Relaxed structures: In2TeS

In In2TeS, every In atom was replaced by Al, Ga or Pb. Each began in the structure of In2TeS, and the atoms and the lattice relaxed within its symmetry.

In2TeS (P4/mmm), unstable to distortion according to a learned potential, relaxed in r2SCAN (VASP):
{"group": "P4/mmm", "cell": {"a": 4.228, "c": 5.957}, "sites": [["In", "1a", 0, 0, 0], ["In", "1d", 0.5, 0.5, 0.5], ["S", "1b", 0, 0, 0.5], ["Te", "1c", 0.5, 0.5, 0]]}

In2TeS (P4/mmm), unstable to distortion according to a learned potential, relaxed in LDA (GPAW):
{"group": "P4/mmm", "cell": {"a": 4.125, "c": 5.841}, "sites": [["In", "1a", 0, 0, 0], ["In", "1d", 0.5, 0.5, 0.5], ["S", "1b", 0, 0, 0.5], ["Te", "1c", 0.5, 0.5, 0]]}

In2TeS (P4/mmm), unstable to distortion according to a learned potential, relaxed in AM05 (SIESTA):
{"group": "P4/mmm", "cell": {"a": 4.208, "c": 5.946}, "sites": [["In", "1a", 0, 0, 0], ["In", "1d", 0.5, 0.5, 0.5], ["S", "1b", 0, 0, 0.5], ["Te", "1c", 0.5, 0.5, 0]]}

Al2TeS (P4/mmm), unstable to distortion according to a learned potential, relaxed in AM05 (SIESTA):
{"group": "P4/mmm", "cell": {"a": 3.909, "c": 5.524}, "sites": [["Al", "1a", 0, 0, 0], ["Al", "1d", 0.5, 0.5, 0.5], ["S", "1b", 0, 0, 0.5], ["Te", "1c", 0.5, 0.5, 0]]}

Ga2TeS (P4/mmm), unstable to distortion according to a learned potential, relaxed in r2SCAN (VASP):
{"group": "P4/mmm", "cell": {"a": 3.944, "c": 5.591}, "sites": [["Ga", "1a", 0, 0, 0], ["Ga", "1d", 0.5, 0.5, 0.5], ["S", "1b", 0, 0, 0.5], ["Te", "1c", 0.5, 0.5, 0]]}

Ga2TeS (P4/mmm), unstable to distortion according to a learned potential, relaxed in LDA (GPAW):
{"group": "P4/mmm", "cell": {"a": 3.874, "c": 5.495}, "sites": [["Ga", "1a", 0, 0, 0], ["Ga", "1d", 0.5, 0.5, 0.5], ["S", "1b", 0, 0, 0.5], ["Te", "1c", 0.5, 0.5, 0]]}

Ga2TeS (P4/mmm), unstable to distortion according to a learned potential, relaxed in AM05 (SIESTA):
{"group": "P4/mmm", "cell": {"a": 3.938, "c": 5.577}, "sites": [["Ga", "1a", 0, 0, 0], ["Ga", "1d", 0.5, 0.5, 0.5], ["S", "1b", 0, 0, 0.5], ["Te", "1c", 0.5, 0.5, 0]]}

Pb2TeS (P4/mmm), unstable to distortion according to a learned potential, relaxed in AM05 (SIESTA):
{"group": "P4/mmm", "cell": {"a": 4.414, "c": 6.247}, "sites": [["Pb", "1a", 0, 0, 0], ["Pb", "1d", 0.5, 0.5, 0.5], ["S", "1b", 0, 0, 0.5], ["Te", "1c", 0.5, 0.5, 0]]}

Pb2TeS (P4/mmm), held on the lattice of In2TeS, relaxed in r2SCAN (VASP):
{"group": "P4/mmm", "cell": {"a": 4.227, "c": 5.958}, "sites": [["Pb", "1a", 0, 0, 0], ["Pb", "1d", 0.5, 0.5, 0.5], ["S", "1b", 0, 0, 0.5], ["Te", "1c", 0.5, 0.5, 0]]}

Pb2TeS (P4/mmm), held on the lattice of In2TeS, relaxed in AM05 (SIESTA):
{"group": "P4/mmm", "cell": {"a": 4.208, "c": 5.946}, "sites": [["Pb", "1a", 0, 0, 0], ["Pb", "1d", 0.5, 0.5, 0.5], ["S", "1b", 0, 0, 0.5], ["Te", "1c", 0.5, 0.5, 0]]}
